Relaxed structures: LiAu

The crystal structure of LiAu was changed from CsCl type to I41/amd or CuPt type. The composition was held, and the atoms and the lattice relaxed within each structure's symmetry.

LiAu (I41/amd), unstable to distortion according to a learned potential, relaxed in PBEsol (ABINIT):
{"group": "I4_1/amd", "origin": 2, "cell": {"a": 4.673, "c": 5.774}, "sites": [["Au", "4b", 0, 0.25, 0.375], ["Li", "4a", 0, 0.25, 0.875]]}

LiAu (R-3m), unstable to distortion according to a learned potential, relaxed in PBEsol (ABINIT):
{"group": "R-3m", "cell": {"a": 2.88, "c": 12.819}, "sites": [["Au", "3b", 0, 0, 0.5], ["Li", "3a", 0, 0, 0]]}
